Relaxed structures: LaCuNiGe2

Films of LaCuNiGe2 with (100) faces were cut to different thicknesses. Each has the bulk's composition, and bare surfaces. Indices refer to the conventional cell of the ordered crystal (P4/nmm). The in-plane lattice was held at the bulk's, and all atoms relaxed.

LaCuNiGe2 (P4/nmm), relaxed in PBEsol:
{"group": "P4/nmm", "origin": 2, "cell": {"a": 4.182, "c": 9.755}, "sites": [["Cu", "2a", 0.25, 0.75, 0], ["Ge", "2b", 0.25, 0.75, 0.5], ["Ge", "2c", 0.25, 0.25, 0.1372], ["La", "2c", 0.25, 0.25, 0.7484], ["Ni", "2c", 0.25, 0.25, 0.3814]]}

LaCuNiGe2 (P4/nmm), relaxed in r2SCAN+rVV10:
{"group": "P4/nmm", "origin": 2, "cell": {"a": 4.202, "c": 9.81}, "sites": [["Cu", "2a", 0.25, 0.75, 0], ["Ge", "2b", 0.25, 0.75, 0.5], ["Ge", "2c", 0.25, 0.25, 0.1372], ["La", "2c", 0.25, 0.25, 0.7486], ["Ni", "2c", 0.25, 0.25, 0.3823]]}

The (100) surface of LaCuNiGe2 (P4/nmm), 4.2 Å film, relaxed in r2SCAN:
10
Lattice="4.2175 0 0 0 9.8511 0 0 0 15.0911" pbc="T T F"
Ge 2.109 4.56 6.039
La 0 6.845 6.038
Ni 0 4.121 7.048
Ge 0 1.772 7.182
Cu 2.109 0.557 7.272
Cu 0 9.294 7.819
Ge 2.109 8.079 7.909
Ni 2.109 5.73 8.043
La 2.109 3.006 9.054
Ge 0 5.291 9.052

The (100) surface of LaCuNiGe2 (P4/nmm), 4.2 Å film, relaxed in PBEsol:
10
Lattice="4.1823 0 0 0 9.7551 0 0 0 15.0911" pbc="T T F"
Ge 2.091 4.527 6.023
La 0 6.798 6.086
Ni 0 4.095 7.042
Ge 0 1.758 7.133
Cu 2.091 0.544 7.241
Cu 0 9.211 7.85
Ni 2.091 5.66 8.049
Ge 2.091 7.997 7.958
La 2.091 2.957 9.005
Ge 0 5.228 9.068

The (100) surface of LaCuNiGe2 (P4/nmm), 4.2 Å film, relaxed in r2SCAN+rVV10:
10
Lattice="4.2016 0 0 0 9.81 0 0 0 15.0911" pbc="T T F"
Ge 2.101 4.553 6.035
La 0 6.842 6.057
Ni 0 4.11 7.043
Ge 0 1.763 7.142
Cu 2.101 0.541 7.237
Ge 2.101 8.047 7.949
Cu 0 9.269 7.854
Ni 2.101 5.7 8.048
La 2.101 2.968 9.034
Ge 0 5.257 9.056

The (100) surface of LaCuNiGe2 (P4/nmm), 6.3 Å film, relaxed in r2SCAN:
15
Lattice="4.2175 0 0 0 9.8511 0 0 0 17.1823" pbc="T T F"
Ge 2.109 4.914 6.348
Ge 0 1.345 6.547
La 0 7.291 6.502
Ni 0 3.766 6.607
Cu 2.109 0.123 6.787
La 2.109 2.582 8.591
Ge 0 5.022 8.591
Ni 2.109 6.043 8.591
Ge 2.109 8.361 8.591
Cu 0 9.776 8.591
Cu 2.109 0.123 10.396
Ge 0 1.345 10.635
Ni 0 3.766 10.575
La 0 7.291 10.68
Ge 2.109 4.914 10.834

The (100) surface of LaCuNiGe2 (P4/nmm), 6.3 Å film, relaxed in PBEsol:
15
Lattice="4.1823 0 0 0 9.7551 0 0 0 17.1823" pbc="T T F"
Ge 2.091 4.869 6.369
La 0 7.247 6.52
Ge 0 1.338 6.552
Ni 0 3.724 6.607
Cu 2.091 0.107 6.783
La 2.091 2.54 8.591
Ge 0 4.967 8.591
Ni 2.091 5.98 8.591
Ge 2.091 8.277 8.591
Cu 0 9.68 8.591
Cu 2.091 0.107 10.399
Ge 0 1.338 10.63
Ni 0 3.724 10.576
La 0 7.247 10.663
Ge 2.091 4.869 10.813

The (100) surface of LaCuNiGe2 (P4/nmm), 6.3 Å film, relaxed in r2SCAN+rVV10:
15
Lattice="4.2016 0 0 0 9.81 0 0 0 17.1823" pbc="T T F"
Ge 2.101 4.894 6.355
Ge 0 1.334 6.539
La 0 7.276 6.501
Ni 0 3.747 6.607
Cu 2.101 0.116 6.78
La 2.101 2.562 8.591
Ge 0 5 8.591
Ni 2.101 6.019 8.591
Ge 2.101 8.331 8.591
Cu 0 9.739 8.591
Cu 2.101 0.116 10.402
Ge 0 1.334 10.643
Ni 0 3.747 10.575
La 0 7.276 10.681
Ge 2.101 4.894 10.827

The (100) surface of LaCuNiGe2 (P4/nmm), 8.4 Å film, relaxed in r2SCAN:
20
Lattice="4.2175 0 0 0 9.8511 0 0 0 19.2734" pbc="T T F"
Ge 2.109 4.931 6.341
Ge 0 1.278 6.446
Ni 0 3.731 6.544
La 0 7.332 6.544
Cu 2.109 0.095 6.731
La 2.109 2.516 8.519
Ge 0 4.941 8.564
Ni 2.109 6.063 8.576
Ge 2.109 8.438 8.62
Cu 0 9.823 8.613
Cu 2.109 0.028 10.66
Ge 0 1.413 10.653
Ni 0 3.788 10.697
Ge 2.109 4.911 10.71
La 0 7.335 10.755
Cu 0 9.756 12.542
La 2.109 2.519 12.729
Ni 2.109 6.12 12.729
Ge 2.109 8.573 12.828
Ge 0 4.92 12.932

The (100) surface of LaCuNiGe2 (P4/nmm), 8.4 Å film, relaxed in PBEsol:
20
Lattice="4.1823 0 0 0 9.7551 0 0 0 19.2734" pbc="T T F"
Ge 2.091 4.889 6.368
Ge 0 1.271 6.455
Ni 0 3.688 6.562
La 0 7.274 6.581
Cu 2.091 0.077 6.742
La 2.091 2.485 8.521
Ge 0 4.893 8.578
Ni 2.091 6.015 8.582
Cu 0 9.725 8.611
Ge 2.091 8.361 8.651
Ge 0 1.394 10.623
Cu 2.091 0.03 10.663
Ni 0 3.74 10.691
Ge 2.091 4.862 10.695
La 0 7.27 10.752
Cu 0 9.678 12.531
La 2.091 2.481 12.692
Ni 2.091 6.067 12.712
Ge 2.091 8.484 12.818
Ge 0 4.866 12.905

The (100) surface of LaCuNiGe2 (P4/nmm), 8.4 Å film, relaxed in r2SCAN+rVV10:
20
Lattice="4.2016 0 0 0 9.81 0 0 0 19.2734" pbc="T T F"
Ge 2.101 4.911 6.349
Ge 0 1.269 6.446
Ni 0 3.712 6.548
La 0 7.312 6.545
Cu 2.101 0.088 6.738
La 2.101 2.503 8.525
Ge 0 4.92 8.565
Ni 2.101 6.038 8.579
Ge 2.101 8.404 8.629
Cu 0 9.783 8.615
Ge 0 1.406 10.644
Cu 2.101 0.027 10.658
Ni 0 3.772 10.694
Ge 2.101 4.89 10.709
La 0 7.307 10.749
Cu 0 9.722 12.535
La 2.101 2.498 12.729
Ni 2.101 6.098 12.725
Ge 2.101 8.541 12.828
Ge 0 4.899 12.925
